Relaxed structures: ScN

Superlattices of ScN and InN were built with (001) interfaces. Each has n planes of Sc and then n of In, and n was varied. Each stands free: its atoms and lattice relaxed, so the two kinds of layer share one in-plane lattice. The two pure crystals are given unstrained, in the same structure.

ScInN2 (P4/mmm), 1 + 1 superlattice, relaxed in PBEsol (our DFT code):
{"group": "P4/mmm", "cell": {"a": 3.217, "c": 4.602}, "sites": [["In", "1a", 0, 0, 0], ["N", "1b", 0, 0, 0.5], ["N", "1c", 0.5, 0.5, 0], ["Sc", "1d", 0.5, 0.5, 0.5]]}

ScInN2 (P4/mmm), 1 + 1 superlattice, relaxed in LDA (GPAW):
{"group": "P4/mmm", "cell": {"a": 3.185, "c": 4.555}, "sites": [["In", "1a", 0, 0, 0], ["N", "1b", 0, 0, 0.5], ["N", "1c", 0.5, 0.5, 0], ["Sc", "1d", 0.5, 0.5, 0.5]]}

ScInN2 (P4/mmm), 1 + 1 superlattice, relaxed in r2SCAN (VASP):
{"group": "P4/mmm", "cell": {"a": 3.239, "c": 4.623}, "sites": [["In", "1a", 0, 0, 0], ["N", "1b", 0, 0, 0.5], ["N", "1c", 0.5, 0.5, 0], ["Sc", "1d", 0.5, 0.5, 0.5]]}

ScInN2 (P4/nmm), 2 + 2 superlattice, relaxed in PBEsol (our DFT code):
{"group": "P4/nmm", "origin": 2, "cell": {"a": 3.225, "c": 9.13}, "sites": [["In", "2c", 0.25, 0.25, 0.1281], ["N", "2c", 0.25, 0.25, 0.3836], ["N", "2c", 0.25, 0.25, 0.8717], ["Sc", "2c", 0.25, 0.25, 0.6217]]}

ScInN2 (P4/nmm), 2 + 2 superlattice, relaxed in LDA (GPAW):
{"group": "P4/nmm", "origin": 2, "cell": {"a": 3.193, "c": 9.037}, "sites": [["In", "2c", 0.25, 0.25, 0.1284], ["N", "2c", 0.25, 0.25, 0.3836], ["N", "2c", 0.25, 0.25, 0.872], ["Sc", "2c", 0.25, 0.25, 0.6219]]}
